Mg3ZrTi2Pd6 (Immm)

Mg3ZrTi2Pd6 was derived from MgZrPd2 (Fm-3m) by replacing 66.7% of the Zr by Ti in an ordered pattern.

Structure relaxed by r2SCAN in a DFT program. Relaxed separately: the hybrid HSE06, PBEsol and the machine-learned potential PET-MAD-S 1.6.

Computing times, on virtual CPUs of a shared Intel Xeon server
Method | k-points | One run
r2SCAN | 10×10×10 | 3 min on 8 CPUs
PBEsol | 10×10×10 | 3.7 min on 4 CPUs
HISS | 10×10×10 | 5.4 min on 16 CPUs
HSE06 | 10×10×10 | 5.2 min on 16 CPUs
PET-MAD-S 1.6 | n/a | under 1 s on 1 CPU
One run is the wall time to compute the 12-atom cell from scratch, at fixed geometry with those k-points, plus any analysis of its bands, orbitals and charges, which differs between methods.

HSE06 tends to make a metal's bands too wide and its moments too large, so a GGA is often nearer to measurement. The density of states is a broadened average over interpolated bands, and can be 20% or more from the value at the Fermi level itself.

The crystal is orthorhombic (Immm). Its primitive cell in extended XYZ format, in Å:
12
Lattice="0 -3.1875 3.1875 -6.3822 0 0 3.1911 -6.3702 -3.1827" pbc="T T T"
Mg -3.191 -6.36 -3.172
Mg -3.191 -3.196 -0.009
Mg 0 -6.372 0.003
Ti 0 -3.17 0.018
Ti -3.191 -3.204 3.171
Zr -3.191 -6.372 0.003
Pd -1.507 -4.778 -1.591
Pd -1.637 -1.631 1.556
Pd -4.828 -4.742 1.633
Pd -4.745 -1.631 1.556
Pd -1.554 -4.742 1.633
Pd 1.507 -4.778 -1.591

At 0 K, r2SCAN finds no imaginary vibration at the zone centre. Its r2SCAN energy of mixing from MgZrPd2 and MgTiPd2 in the Fm-3m structure is +4 meV/atom.

Property | Method and value
Formation energy (eV/atom) | r2SCAN gives −0.643, HSE06 gives −0.735, PBEsol gives −0.628, PET-MAD-S 1.6 gives −0.632
Volume per atom (Å³) | r2SCAN gives 16.19, HSE06 gives 16.19, PBEsol gives 15.90, PET-MAD-S 1.6 gives 16.24
Bulk modulus (GPa) | PET-MAD-S 1.6 gives 114
Density of states within 0.4 eV of E_F (states/eV per atom) | r2SCAN gives 0.72, HSE06 gives 0.58, PBEsol gives 0.78

It has no band gap in r2SCAN, and the states at the Fermi level are mainly Ti d and Pd d. It has none in HISS or HSE06 either. The force field EAM disagrees on the volume per atom, giving 17.55 Å³.